Ta3NbN4O4 (Cm)

Ta3NbN4O4 was modelled from TaNO (C2/m) by replacing 25% of the Ta by Nb in an ordered pattern.

We optimised the atoms and lattice with plane-wave PBE in VASP, keeping the symmetry. We then ran the hybrid HSE06@PBE (GPAW) on the result. For comparison we relaxed it with the machine-learned potential MACE-MPA-0.

Computing times, on virtual CPUs of a shared server
Method | k-points | One run
PBE (VASP) | 7×7×4 | not given
HSE06@PBE (GPAW) | 4×4×2 | 7.1 min on 6 CPUs
MACE-MPA-0 | n/a | under 1 s on 1 CPU
One run is the wall time to compute the 12-atom cell from scratch, at fixed geometry with those k-points, plus any analysis of its bands, orbitals and charges, which differs between methods.

The HSE06@PBE k-mesh misses a band edge, which was reached by a step of 0.08 eV along the PBE bands.

Monoclinic, Cm (No. 8), with a = 13.151 Å, b = 3.887 Å, c = 6.766 Å, β = 107.7°
N 2a (0.2407, 0, 0.854), 2a (0.7589, 0, 0.148), 2a (0.5538, 0, 0.863), 2a (0.4463, 0, 0.139)
O 2a (0.3597, 0, 0.494), 2a (0.6403, 0, 0.508), 2a (0.1335, 0, 0.210), 2a (0.8641, 0, 0.791)
Nb 2a (0.3991, 0, 0.789)
Ta 2a (0.6023, 0, 0.208), 2a (0.6900, 0, 0.806), 2a (0.3113, 0, 0.191)

Nb has 3 N at 1.94 to 2.26 and 3 O at 1.91 to 2.00 Å.

At 0 K, MACE-MPA-0 finds no imaginary vibration at the zone centre. Its PBE energy of mixing from TaNO and NbNO in the C2/m structure is +4 meV/atom.

Property | Method and value
Band gap (eV) | PBE gives 2.01, HSE06@PBE gives 3.34
Volume per atom (Å³) | PBE gives 13.73, MACE-MPA-0 gives 13.92
Bulk modulus (GPa) | MACE-MPA-0 gives 199

In PBE the gap is indirect; the valence edge is mainly N p; the conduction edge is mainly Nb d and Ta d.